Relaxed structures: HfZrN2

The amount of Ta in HfZrN2 was varied, by putting it in place of one Hf atom in cells of 48, 32 and 16 atoms. In each cell the atoms and the lattice relaxed.

HfZrN2 (P-6m2), relaxed in r2SCAN+SOC (our DFT code):
{"group": "P-6m2", "cell": {"a": 3.163, "c": 5.458}, "sites": [["Hf", "1f", "2/3", "1/3", 0.5], ["N", "2h", "1/3", "2/3", 0.2542], ["Zr", "1a", 0, 0, 0]]}

HfZrN2 (P-6m2), relaxed in HISS (our DFT code):
{"group": "P-6m2", "cell": {"a": 3.153, "c": 5.417}, "sites": [["Hf", "1f", "2/3", "1/3", 0.5], ["N", "2h", "1/3", "2/3", 0.2533], ["Zr", "1a", 0, 0, 0]]}

Ta substituting for Hf in HfZrN2 (P-6m2), 8.33% Ta, relaxed in r2SCAN (our DFT code):
{"group": "R32", "cell": {"a": 10.933, "c": 16.39}, "sites": [["Hf", "6c", 0, 0, 0.1664], ["Hf", "9e", 0, 0.4993, 0.5], ["Hf", "18f", 0.0022, 0.502, 0.1668], ["N", "18f", 0, 0.6669, 0.582], ["N", "18f", 0.0001, 0.1637, 0.4186], ["N", "18f", 0.0004, 0.1674, 0.2484], ["N", "18f", 0.0004, 0.1673, 0.0847], ["Ta", "3b", 0, 0, 0.5], ["Zr", "9d", 0, 0.3335, 0], ["Zr", "9d", 0, 0.8332, 0], ["Zr", "18f", 0.0002, 0.8334, 0.3326]]}

Ta substituting for Hf in HfZrN2 (P-6m2), 8.33% Ta, relaxed in PBEsol (our DFT code):
{"group": "R32", "cell": {"a": 10.869, "c": 16.255}, "sites": [["Hf", "6c", 0, 0, 0.1664], ["Hf", "9e", 0, 0.4994, 0.5], ["Hf", "18f", 0.0017, 0.5016, 0.1668], ["N", "18f", 0, 0.6669, 0.5823], ["N", "18f", 0.0001, 0.1636, 0.4185], ["N", "18f", 0.0004, 0.1673, 0.0844], ["N", "18f", 0.0004, 0.1673, 0.2488], ["Ta", "3b", 0, 0, 0.5], ["Zr", "9d", 0, 0.3336, 0], ["Zr", "9d", 0, 0.8332, 0], ["Zr", "18f", 0.0001, 0.8334, 0.3327]]}

Ta substituting for Hf in HfZrN2 (P-6m2), 8.33% Ta, relaxed in r2SCAN+SOC (our DFT code):
{"group": "R32", "cell": {"a": 10.929, "c": 16.384}, "sites": [["Hf", "6c", 0, 0, 0.1664], ["Hf", "9e", 0, 0.4994, 0.5], ["Hf", "18f", 0.0021, 0.5019, 0.1668], ["N", "18f", 0, 0.6669, 0.582], ["N", "18f", 0.0001, 0.1638, 0.4186], ["N", "18f", 0.0004, 0.1674, 0.2484], ["N", "18f", 0.0004, 0.1673, 0.0847], ["Ta", "3b", 0, 0, 0.5], ["Zr", "9d", 0, 0.3335, 0], ["Zr", "9d", 0, 0.8332, 0], ["Zr", "18f", 0.0002, 0.8334, 0.3326]]}

Ta substituting for Hf in HfZrN2 (P-6m2), 8.33% Ta, relaxed in HSE06 (our DFT code):
{"group": "R32", "cell": {"a": 10.915, "c": 16.288}, "sites": [["Hf", "6c", 0, 0, 0.1664], ["Hf", "9e", 0, 0.4994, 0.5], ["Hf", "18f", 0.0021, 0.502, 0.1668], ["N", "18f", 0, 0.6669, 0.5824], ["N", "18f", 0.0001, 0.1637, 0.4183], ["N", "18f", 0.0004, 0.1673, 0.0843], ["N", "18f", 0.0004, 0.1674, 0.2488], ["Ta", "3b", 0, 0, 0.5], ["Zr", "9d", 0, 0.3335, 0], ["Zr", "9d", 0, 0.8332, 0], ["Zr", "18f", 0.0002, 0.8335, 0.3327]]}

Ta substituting for Hf in HfZrN2 (P-6m2), 12.5% Ta, relaxed in r2SCAN (our DFT code):
{"group": "Fmm2", "cell": {"a": 10.919, "b": 12.614, "c": 10.924}, "sites": [["Hf", "4a", 0, 0, 0.8741], ["Hf", "8c", 0, 0.1235, 0.1261], ["Hf", "8c", 0, 0.125, 0.6233], ["Hf", "8c", 0, 0.2489, 0.3758], ["N", "8d", 0.122, 0, 0.5384], ["N", "8d", 0.1231, 0, 0.0419], ["N", "16e", 0.122, 0.1228, 0.2931], ["N", "16e", 0.1229, 0.1254, 0.7913], ["N", "16e", 0.123, 0.2499, 0.0421], ["Ta", "4a", 0, 0, 0.3748], ["Zr", "8b", 0.25, 0.25, 0.2086], ["Zr", "8d", 0.249, 0, 0.7081], ["Zr", "16e", 0.2492, 0.1251, 0.9585]]}

Ta substituting for Hf in HfZrN2 (P-6m2), 12.5% Ta, relaxed in PBEsol (our DFT code):
{"group": "Fmm2", "cell": {"a": 10.832, "b": 12.541, "c": 10.858}, "sites": [["Hf", "4a", 0, 0, 0.8744], ["Hf", "8c", 0, 0.1238, 0.1259], ["Hf", "8c", 0, 0.1251, 0.6236], ["Hf", "8c", 0, 0.2491, 0.3756], ["N", "8d", 0.1221, 0, 0.5384], ["N", "8d", 0.1235, 0, 0.0419], ["N", "16e", 0.1223, 0.1227, 0.2931], ["N", "16e", 0.1232, 0.1253, 0.7913], ["N", "16e", 0.1234, 0.2499, 0.042], ["Ta", "4a", 0, 0, 0.3748], ["Zr", "8b", 0.25, 0.25, 0.2088], ["Zr", "8d", 0.249, 0, 0.7081], ["Zr", "16e", 0.2493, 0.1251, 0.9585]]}

Ta substituting for Hf in HfZrN2 (P-6m2), 12.5% Ta, relaxed in r2SCAN+SOC (our DFT code):
{"group": "Fmm2", "cell": {"a": 10.918, "b": 12.609, "c": 10.919}, "sites": [["Hf", "4a", 0, 0, 0.8742], ["Hf", "8c", 0, 0.1235, 0.1261], ["Hf", "8c", 0, 0.125, 0.6233], ["Hf", "8c", 0, 0.2489, 0.3758], ["N", "8d", 0.1219, 0, 0.5385], ["N", "8d", 0.1231, 0, 0.0419], ["N", "16e", 0.122, 0.1228, 0.2931], ["N", "16e", 0.1228, 0.1254, 0.7913], ["N", "16e", 0.123, 0.2499, 0.0421], ["Ta", "4a", 0, 0, 0.3749], ["Zr", "8b", 0.25, 0.25, 0.2086], ["Zr", "8d", 0.249, 0, 0.7081], ["Zr", "16e", 0.2492, 0.1251, 0.9585]]}

Ta substituting for Hf in HfZrN2 (P-6m2), 12.5% Ta, relaxed in HSE06 (our DFT code):
{"group": "Fmm2", "cell": {"a": 10.852, "b": 12.591, "c": 10.905}, "sites": [["Hf", "4a", 0, 0, 0.8741], ["Hf", "8c", 0, 0.1235, 0.126], ["Hf", "8c", 0, 0.1249, 0.6233], ["Hf", "8c", 0, 0.249, 0.3759], ["N", "8d", 0.1224, 0, 0.5383], ["N", "8d", 0.1237, 0, 0.0418], ["N", "16e", 0.1224, 0.1228, 0.2931], ["N", "16e", 0.1234, 0.1254, 0.7913], ["N", "16e", 0.1236, 0.2499, 0.0422], ["Ta", "4a", 0, 0, 0.3748], ["Zr", "8b", 0.25, 0.25, 0.2087], ["Zr", "8d", 0.249, 0, 0.7081], ["Zr", "16e", 0.2493, 0.1251, 0.9585]]}

Ta substituting for Hf in HfZrN2 (P-6m2), 25% Ta, relaxed in r2SCAN (our DFT code):
{"group": "Fmm2", "cell": {"a": 6.284, "b": 10.921, "c": 10.887}, "sites": [["Hf", "4a", 0, 0, 0.8741], ["Hf", "8d", 0.2488, 0, 0.6254], ["N", "8c", 0, 0.1218, 0.2109], ["N", "8c", 0, 0.1234, 0.708], ["N", "16e", 0.2456, 0.1219, 0.4573], ["Ta", "4a", 0, 0, 0.3747], ["Zr", "8b", 0.25, 0.25, 0.2917], ["Zr", "8c", 0, 0.2491, 0.0418]]}

Ta substituting for Hf in HfZrN2 (P-6m2), 25% Ta, relaxed in PBEsol (our DFT code):
{"group": "Fmm2", "cell": {"a": 6.247, "b": 10.836, "c": 10.823}, "sites": [["Hf", "4a", 0, 0, 0.8742], ["Hf", "8d", 0.2488, 0, 0.6254], ["N", "8c", 0, 0.1219, 0.211], ["N", "8c", 0, 0.1239, 0.7079], ["N", "16e", 0.2454, 0.1221, 0.4572], ["Ta", "4a", 0, 0, 0.3748], ["Zr", "8b", 0.25, 0.25, 0.2917], ["Zr", "8c", 0, 0.2489, 0.0417]]}

Ta substituting for Hf in HfZrN2 (P-6m2), 25% Ta, relaxed in LDA (VASP):
{"group": "Fmm2", "cell": {"a": 6.207, "b": 10.775, "c": 10.754}, "sites": [["Hf", "4a", 0, 0, 0.1242], ["Hf", "8d", 0.2488, 0, 0.8754], ["N", "8c", 0, 0.1217, 0.4605], ["N", "8c", 0, 0.1234, 0.958], ["N", "16e", 0.2462, 0.1218, 0.7075], ["Ta", "4a", 0, 0, 0.6249], ["Zr", "8b", 0.25, 0.25, 0.0417], ["Zr", "8c", 0, 0.2491, 0.2917]]}

Ta substituting for Hf in HfZrN2 (P-6m2), 25% Ta, relaxed in r2SCAN+SOC (our DFT code):
{"group": "Fmm2", "cell": {"a": 6.282, "b": 10.921, "c": 10.883}, "sites": [["Hf", "4a", 0, 0, 0.8741], ["Hf", "8d", 0.2488, 0, 0.6254], ["N", "8c", 0, 0.1217, 0.2109], ["N", "8c", 0, 0.1234, 0.708], ["N", "16e", 0.2457, 0.1219, 0.4573], ["Ta", "4a", 0, 0, 0.3748], ["Zr", "8b", 0.25, 0.25, 0.2917], ["Zr", "8c", 0, 0.2491, 0.0418]]}

Ta substituting for Hf in HfZrN2 (P-6m2), 25% Ta, relaxed in HISS (our DFT code):
{"group": "Fmm2", "cell": {"a": 6.263, "b": 10.815, "c": 10.851}, "sites": [["Hf", "4a", 0, 0, 0.876], ["Hf", "8d", 0.2487, 0, 0.1246], ["N", "8c", 0, 0.1222, 0.539], ["N", "8c", 0, 0.1239, 0.042], ["N", "16e", 0.2455, 0.1223, 0.2928], ["Ta", "4a", 0, 0, 0.3754], ["Zr", "8b", 0.25, 0.25, 0.4583], ["Zr", "8c", 0, 0.2488, 0.7081]]}

Ta substituting for Hf in HfZrN2 (P-6m2), 25% Ta, relaxed in HSE06 (our DFT code):
{"group": "Fmm2", "cell": {"a": 6.275, "b": 10.843, "c": 10.871}, "sites": [["Hf", "4a", 0, 0, 0.876], ["Hf", "8d", 0.2487, 0, 0.1246], ["N", "8c", 0, 0.1222, 0.539], ["N", "8c", 0, 0.124, 0.0421], ["N", "16e", 0.2454, 0.1224, 0.2928], ["Ta", "4a", 0, 0, 0.3754], ["Zr", "8b", 0.25, 0.25, 0.4583], ["Zr", "8c", 0, 0.2489, 0.7081]]}
